Relaxed structures: Au16Cu15Mo

A second Mo atom was put on Cu sites at different distances from the first, in Mo-doped AuCu. All runs used one cell of 32 atoms, in which the atoms and the lattice relaxed.

Au16Cu15Mo (I4/mmm), relaxed in r2SCAN:
{"group": "I4/mmm", "cell": {"a": 8.203, "c": 13.985}, "sites": [["Au", "16n", 0, 0.2485, 0.3765], ["Au", "16n", 0, 0.2538, 0.1282], ["Cu", "2b", 0, 0, 0.5], ["Cu", "4c", 0, 0.5, 0], ["Cu", "4d", 0, 0.5, 0.25], ["Cu", "4e", 0, 0, 0.2501], ["Cu", "8f", 0.25, 0.25, 0.25], ["Cu", "8h", 0.2439, 0.2439, 0], ["Mo", "2a", 0, 0, 0]]}

Au16Cu15Mo (I4/mmm), relaxed in PBEsol:
{"group": "I4/mmm", "cell": {"a": 8.065, "c": 14.147}, "sites": [["Au", "16n", 0, 0.2488, 0.3762], ["Au", "16n", 0, 0.2533, 0.128], ["Cu", "2b", 0, 0, 0.5], ["Cu", "4c", 0, 0.5, 0], ["Cu", "4d", 0, 0.5, 0.25], ["Cu", "4e", 0, 0, 0.2505], ["Cu", "8f", 0.25, 0.25, 0.25], ["Cu", "8h", 0.2446, 0.2446, 0], ["Mo", "2a", 0, 0, 0]]}

Au8Cu7Mo (Fmmm), close pair, relaxed in r2SCAN:
{"group": "Fmmm", "cell": {"a": 11.696, "b": 11.701, "c": 13.885}, "sites": [["Au", "16n", 0.1244, 0, 0.3671], ["Au", "16n", 0.1304, 0, 0.1463], ["Au", "32p", 0.1256, 0.2478, 0.3848], ["Cu", "8h", 0, 0.1125, 0.5], ["Cu", "16k", 0.25, 0.1409, 0.25], ["Cu", "16m", 0, 0.1393, 0.2507], ["Cu", "16o", 0.2444, 0.1113, 0], ["Mo", "8h", 0, 0.0984, 0]]}

Au8Cu7Mo (Fmmm), close pair, relaxed in PBEsol:
{"group": "Fmmm", "cell": {"a": 11.474, "b": 11.628, "c": 13.912}, "sites": [["Au", "16n", 0.1246, 0, 0.3662], ["Au", "16n", 0.1291, 0, 0.1455], ["Au", "32p", 0.1258, 0.2476, 0.3851], ["Cu", "8h", 0, 0.1119, 0.5], ["Cu", "16k", 0.25, 0.1408, 0.25], ["Cu", "16m", 0, 0.1398, 0.2507], ["Cu", "16o", 0.2445, 0.1107, 0], ["Mo", "8h", 0, 0.1006, 0]]}

Au8Cu7Mo (I4/mmm), middle pair, relaxed in r2SCAN:
{"group": "I4/mmm", "cell": {"a": 9.089, "c": 11.533}, "sites": [["Au", "8i", 0, 0.278, 0], ["Au", "8j", 0, 0.2537, 0.5], ["Au", "16n", 0, 0.2429, 0.2527], ["Cu", "4e", 0, 0, 0.3827], ["Cu", "8g", 0, 0.5, 0.1382], ["Cu", "16m", 0.2467, 0.2467, 0.126], ["Mo", "4e", 0, 0, 0.1003]]}

Au8Cu7Mo (I4/mmm), middle pair, relaxed in PBEsol:
{"group": "I4/mmm", "cell": {"a": 8.996, "c": 11.497}, "sites": [["Au", "8i", 0, 0.2764, 0], ["Au", "8j", 0, 0.2541, 0.5], ["Au", "16n", 0, 0.2431, 0.2531], ["Cu", "4e", 0, 0, 0.3827], ["Cu", "8g", 0, 0.5, 0.1377], ["Cu", "16m", 0.2464, 0.2464, 0.1259], ["Mo", "4e", 0, 0, 0.1028]]}

Au8Cu7Mo (Cmmm), far pair, relaxed in r2SCAN:
{"group": "Cmmm", "cell": {"a": 8.915, "b": 11.821, "c": 4.508}, "sites": [["Au", "4j", 0, 0.1303, 0.5], ["Au", "4j", 0, 0.377, 0.5], ["Au", "8p", 0.242, 0.3738, 0], ["Cu", "2b", 0, 0.5, 0], ["Cu", "4f", 0.25, 0.25, 0.5], ["Cu", "4h", 0.2418, 0, 0.5], ["Cu", "4i", 0, 0.2438, 0], ["Mo", "2a", 0, 0, 0]]}

Au8Cu7Mo (Cmmm), far pair, relaxed in PBEsol:
{"group": "Cmmm", "cell": {"a": 8.844, "b": 11.773, "c": 4.464}, "sites": [["Au", "4j", 0, 0.1309, 0.5], ["Au", "4j", 0, 0.3771, 0.5], ["Au", "8p", 0.2421, 0.3738, 0], ["Cu", "2b", 0, 0.5, 0], ["Cu", "4f", 0.25, 0.25, 0.5], ["Cu", "4h", 0.2412, 0, 0.5], ["Cu", "4i", 0, 0.2442, 0], ["Mo", "2a", 0, 0, 0]]}
